Relaxed structures: Ge3Si6C

Films of Ge3Si6C with (11-20) faces were cut to different thicknesses. Each has the bulk's composition, and bare surfaces. Indices refer to the conventional cell of the ordered crystal (R3m). The in-plane lattice was held at the bulk's, and all atoms relaxed.

The (11-20) surface of Ge3Si6C (R3m), 3.7 Å film, relaxed in PBEsol:
20
Lattice="15.569 0.0001 0 -0.9027 6.43 0 0 0 14.8744" pbc="T T F"
Ge 4.246 3.795 6.033
Ge 1.574 0.806 6.109
Si 8.058 0.281 6.216
Si 13.388 4.607 6.266
Ge 6.316 4.65 7.108
Si 3.47 1.82 7.249
Si 10.081 0.74 7.304
Si -0.199 5.323 7.317
C 10.695 2.482 7.385
Si 12.037 6.038 7.412
Si 12.489 2.823 7.463
C 10.243 5.697 7.49
Si 0.252 2.108 7.558
Si 9.63 3.955 7.57
Si 3.018 5.035 7.626
Ge 6.767 1.435 7.766
Si 13.839 1.392 8.608
Si 7.606 3.496 8.659
Ge 4.697 0.58 8.842
Ge 1.123 4.021 8.766

The (11-20) surface of Ge3Si6C (R3m), 3.7 Å film, relaxed in r2SCAN:
20
Lattice="15.5669 -0.0077 0 -0.9058 6.4521 0 0 0 14.8744" pbc="T T F"
Ge 1.532 0.869 6.124
Ge 4.238 3.801 6.053
Si 8.057 0.272 6.243
Si 13.36 4.634 6.278
Ge 6.341 4.629 7.069
Si 3.51 1.772 7.189
Si 10.089 0.733 7.3
Si -0.199 5.357 7.259
C 10.689 2.482 7.376
Si 12.024 6.061 7.42
Si 12.476 2.834 7.455
C 10.236 5.708 7.499
Si 0.254 2.131 7.615
Si 9.636 3.959 7.574
Si 3.057 4.998 7.685
Ge 6.794 1.403 7.805
Si 13.813 1.408 8.596
Si 7.604 3.498 8.631
Ge 4.691 0.575 8.822
Ge 1.079 4.095 8.75

The (11-20) surface of Ge3Si6C (R3m), 5.6 Å film, relaxed in PBEsol:
30
Lattice="15.569 0.0001 0 -0.9027 6.43 0 0 0 16.7488" pbc="T T F"
Si 8.12 0.282 6.014
Ge 4.064 4.088 6.013
Ge 1.45 1.197 6.092
Si 12.9 5.213 6.176
Ge 6.408 4.542 6.766
Si 10.184 0.557 7.106
Si 3.594 1.91 7.085
Si 12.549 3.068 7.078
Si -0.474 5.605 7.08
C 10.814 2.378 7.573
Ge 4.868 0.277 8.374
Ge 7.481 0.721 8.374
Si 0.526 1.538 8.374
Si 13.786 1.555 8.374
Si 7.481 3.174 8.374
Si 9.703 3.754 8.374
Ge 0.902 4.031 8.374
Si 3.35 4.213 8.374
C 10.097 5.732 8.374
Si 12.035 5.739 8.374
C 10.814 2.378 9.176
Si 10.184 0.557 9.643
Si 3.594 1.91 9.663
Si 12.549 3.068 9.671
Si -0.474 5.605 9.669
Ge 6.408 4.542 9.983
Si 12.9 5.213 10.573
Si 8.12 0.282 10.734
Ge 1.45 1.197 10.656
Ge 4.064 4.088 10.736

The (11-20) surface of Ge3Si6C (R3m), 5.6 Å film, relaxed in r2SCAN:
30
Lattice="15.5669 -0.0077 0 -0.9058 6.4521 0 0 0 16.7488" pbc="T T F"
Si 8.102 0.266 6.024
Ge 4.077 4.033 6.006
Ge 1.41 1.221 6.087
Si 12.93 5.178 6.206
Ge 6.416 4.522 6.713
Si 3.583 1.871 7.031
Si -0.426 5.622 7.046
Si 10.163 0.556 7.109
Si 12.537 3.035 7.064
C 10.792 2.387 7.56
Ge 4.835 0.339 8.374
Ge 7.442 0.775 8.374
Si 0.518 1.618 8.374
Si 13.782 1.566 8.374
Si 7.478 3.217 8.374
Si 9.7 3.762 8.374
Ge 0.934 4.094 8.374
Si 3.388 4.303 8.374
C 10.096 5.761 8.374
Si 12.033 5.787 8.374
C 10.792 2.387 9.189
Si 10.163 0.556 9.64
Si 3.583 1.871 9.718
Si 12.537 3.035 9.685
Si -0.426 5.622 9.703
Ge 6.416 4.522 10.036
Si 12.93 5.178 10.543
Si 8.102 0.266 10.725
Ge 1.41 1.221 10.662
Ge 4.077 4.033 10.743

The (11-20) surface of Ge3Si6C (R3m), 7.5 Å film, relaxed in PBEsol:
40
Lattice="15.569 0.0001 0 -0.9027 6.43 0 0 0 18.6233" pbc="T T F"
Ge 4.091 4.065 5.896
Ge 1.109 1.33 5.95
Si 13.102 4.856 5.962
Si 8.297 0.387 6.331
Ge 6.384 4.706 6.727
Si 3.356 1.925 6.78
Si -0.362 5.541 6.767
Si 12.52 2.898 7.19
C 10.818 2.39 7.519
Si 10.255 0.592 7.699
C 10.412 5.53 7.847
Si 9.782 3.807 8.068
Si 3.25 4.656 8.127
Si 12.26 5.657 8.061
Ge 6.972 1.057 8.25
Si 0.434 1.924 8.251
Si 7.491 3.392 8.337
Ge 0.892 4.278 8.336
Ge 4.549 0.614 8.382
Si 13.718 1.481 8.568
Si 13.267 4.696 10.055
Ge 4.098 3.829 10.242
Si 7.943 0.177 10.286
Ge 1.343 1.063 10.287
Ge 6.52 4.272 10.373
Si -0.017 5.139 10.372
Si 3.702 1.441 10.496
Si 10.233 0.592 10.556
Si 12.711 2.442 10.563
C 10.863 2.315 10.777
Si 9.803 3.807 10.924
C 10.367 5.605 11.104
Si 12.069 6.113 11.434
Si 2.905 5.14 11.843
Ge 6.835 1.491 11.897
Si 0.089 2.326 11.857
Si 7.846 3.602 12.292
Ge 4.543 0.85 12.727
Si 13.553 1.641 12.661
Ge 0.657 4.545 12.673

The (11-20) surface of Ge3Si6C (R3m), 7.5 Å film, relaxed in r2SCAN:
40
Lattice="15.5669 -0.0077 0 -0.9058 6.4521 0 0 0 18.6233" pbc="T T F"
Ge 4.077 4.054 5.912
Ge 1.156 1.304 6.01
Si 13.123 4.92 6.015
Si 8.173 0.35 6.158
Ge 6.388 4.653 6.693
Si -0.296 5.517 6.739
Si 3.432 1.884 6.757
Si 12.504 2.914 7.11
Si 10.228 0.589 7.325
C 10.768 2.402 7.304
Si 9.735 3.844 7.71
C 10.335 5.585 7.743
Si 12.181 5.747 8.05
Ge 7.066 1.045 8.209
Si 3.281 4.665 8.171
Si 0.395 1.94 8.281
Si 7.534 3.39 8.323
Ge 0.918 4.28 8.337
Ge 4.633 0.596 8.364
Si 13.65 1.541 8.552
Si 13.198 4.767 10.071
Si 7.987 0.164 10.301
Ge 1.37 1.054 10.286
Ge 4.18 3.822 10.259
Si -0.058 5.166 10.342
Ge 6.614 4.271 10.414
Si 3.734 1.439 10.452
Si 12.634 2.521 10.573
Si 10.187 0.618 10.913
C 10.788 2.359 10.88
Si 9.775 3.815 11.298
C 10.315 5.628 11.319
Si 12.051 6.14 11.513
Ge 6.841 1.427 11.93
Si 0.157 2.291 11.884
Si 2.979 5.11 11.866
Si 7.72 3.576 12.465
Si 13.576 1.694 12.608
Ge 0.703 4.53 12.614
Ge 4.529 0.828 12.711
